Relaxed structures: NaLa2NbO6

In NaLa2NbO6, a fraction x of the La atoms was replaced by Sc. Every composition used one cell of 10 atoms with 2 of these sites, and the atoms and the lattice relaxed.

NaLa2NbO6 (R3), relaxed in optB88-vdW (VASP):
{"group": "R3", "cell": {"a": 5.882, "c": 14.355}, "sites": [["La", "3a", 0, 0, 0.2655], ["La", "3a", 0, 0, 0.763], ["Na", "3a", 0, 0, 0.9976], ["Nb", "3a", 0, 0, 0.4931], ["O", "9b", 0.013, 0.4083, 0.2266], ["O", "9b", 0.0803, 0.6962, 0.0663]]}

NaLaScNbO6 (R3), relaxed in PBEsol (our DFT code):
{"group": "R3", "cell": {"a": 5.481, "c": 15.423}, "sites": [["La", "3a", 0, 0, 0.7239], ["Na", "3a", 0, 0, 0.9931], ["Nb", "3a", 0, 0, 0.5156], ["O", "9b", 0.001, 0.4006, 0.7849], ["O", "9b", 0.0716, 0.7064, 0.2684], ["Sc", "3a", 0, 0, 0.2097]]}

NaLaScNbO6 (R3), relaxed in optB88-vdW (VASP):
{"group": "R3", "cell": {"a": 5.538, "c": 15.514}, "sites": [["La", "3a", 0, 0, 0.7241], ["Na", "3a", 0, 0, 0.9945], ["Nb", "3a", 0, 0, 0.5148], ["O", "9b", 0.0036, 0.4018, 0.7841], ["O", "9b", 0.0667, 0.7028, 0.2686], ["Sc", "3a", 0, 0, 0.2105]]}

NaLaScNbO6 (R3), relaxed in HSE06 (our DFT code):
{"group": "R3", "cell": {"a": 5.492, "c": 15.589}, "sites": [["La", "3a", 0, 0, 0.2769], ["Na", "3a", 0, 0, 0.0086], ["Nb", "3a", 0, 0, 0.4836], ["O", "9b", 0.0018, 0.3982, 0.2134], ["O", "9b", 0.0327, 0.6274, 0.0658], ["Sc", "3a", 0, 0, 0.7909]]}
